Relaxed structures: Zn2As2O7

A uniaxial stress strained Zn2As2O7 along [010]. Positive strain is tensile. Indices refer to the conventional cell of the ordered crystal (C2/m). The atoms and the rest of the lattice relaxed, so that the only stress is the imposed one.

Zn2As2O7 (C2/m), unstable to distortion according to a learned potential, relaxed in r2SCAN (VASP):
{"group": "C2/m", "cell": {"a": 6.651, "b": 8.482, "c": 4.807, "beta": 104.33}, "sites": [["As", "4i", 0.2318, 0, 0.9032], ["O", "2a", 0, 0, 0], ["O", "4i", 0.0944, 0.5, 0.7732], ["O", "8j", 0.2321, 0.1662, 0.7116], ["Zn", "4h", 0, 0.3078, 0.5]]}

Zn2As2O7 (C2/m), -1% uniaxial strain along [010], relaxed in r2SCAN (VASP):
{"group": "C2/m", "cell": {"a": 6.671, "b": 8.397, "c": 4.826, "beta": 104.33}, "sites": [["As", "4i", 0.2318, 0, 0.9052], ["O", "2a", 0, 0, 0], ["O", "4i", 0.0946, 0.5, 0.7731], ["O", "8j", 0.2327, 0.1673, 0.7133], ["Zn", "4h", 0, 0.307, 0.5]]}

Zn2As2O7 (C2/m), -1% uniaxial strain along [010], relaxed in PBE (VASP):
{"group": "C2/m", "cell": {"a": 6.813, "b": 8.526, "c": 4.895, "beta": 105.02}, "sites": [["As", "4i", 0.2297, 0, 0.9041], ["O", "2a", 0, 0, 0], ["O", "4i", 0.0938, 0.5, 0.7731], ["O", "8j", 0.2312, 0.1671, 0.7125], ["Zn", "4h", 0, 0.3074, 0.5]]}

Zn2As2O7 (C2/m), +1% uniaxial strain along [010], relaxed in r2SCAN (VASP):
{"group": "C2/m", "cell": {"a": 6.629, "b": 8.567, "c": 4.788, "beta": 104.3}, "sites": [["As", "4i", 0.2319, 0, 0.9012], ["O", "2a", 0, 0, 0], ["O", "4i", 0.0941, 0.5, 0.7734], ["O", "8j", 0.2317, 0.1651, 0.7099], ["Zn", "4h", 0, 0.3084, 0.5]]}

Zn2As2O7 (C2/m), +1% uniaxial strain along [010], relaxed in PBE (VASP):
{"group": "C2/m", "cell": {"a": 6.738, "b": 8.698, "c": 4.856, "beta": 104.56}, "sites": [["As", "4i", 0.2314, 0, 0.9004], ["O", "2a", 0, 0, 0], ["O", "4i", 0.0932, 0.5, 0.7735], ["O", "8j", 0.2313, 0.1652, 0.7093], ["Zn", "4h", 0, 0.3081, 0.5]]}

Zn2As2O7 (C2/m), +2% uniaxial strain along [010], relaxed in r2SCAN (VASP):
{"group": "C2/m", "cell": {"a": 6.605, "b": 8.651, "c": 4.769, "beta": 104.24}, "sites": [["As", "4i", 0.2321, 0, 0.8992], ["O", "2a", 0, 0, 0], ["O", "4i", 0.0938, 0.5, 0.7736], ["O", "8j", 0.2313, 0.1641, 0.7082], ["Zn", "4h", 0, 0.3091, 0.5]]}

Zn2As2O7 (C2/m), +2% uniaxial strain along [010], relaxed in PBE (VASP):
{"group": "C2/m", "cell": {"a": 6.694, "b": 8.784, "c": 4.838, "beta": 104.22}, "sites": [["As", "4i", 0.2326, 0, 0.8985], ["O", "2a", 0, 0, 0], ["O", "4i", 0.0928, 0.5, 0.7737], ["O", "8j", 0.2317, 0.1643, 0.7078], ["Zn", "4h", 0, 0.3083, 0.5]]}

Zn2As2O7 (C2/m), +2% uniaxial strain along [010], other dimensions held, relaxed in r2SCAN (VASP):
{"group": "C2/m", "cell": {"a": 6.651, "b": 8.651, "c": 4.807, "beta": 104.33}, "sites": [["As", "4i", 0.231, 0, 0.9], ["O", "2a", 0, 0, 0], ["O", "4i", 0.0951, 0.5, 0.7748], ["O", "8j", 0.2305, 0.1637, 0.7086], ["Zn", "4h", 0, 0.3095, 0.5]]}

Zn2As2O7 (C2/m), +2% uniaxial strain along [010], other dimensions held, relaxed in PBE (VASP):
{"group": "C2/m", "cell": {"a": 6.776, "b": 8.784, "c": 4.875, "beta": 104.81}, "sites": [["As", "4i", 0.2298, 0, 0.8993], ["O", "2a", 0, 0, 0], ["O", "4i", 0.0942, 0.5, 0.7746], ["O", "8j", 0.2298, 0.1637, 0.7082], ["Zn", "4h", 0, 0.3091, 0.5]]}
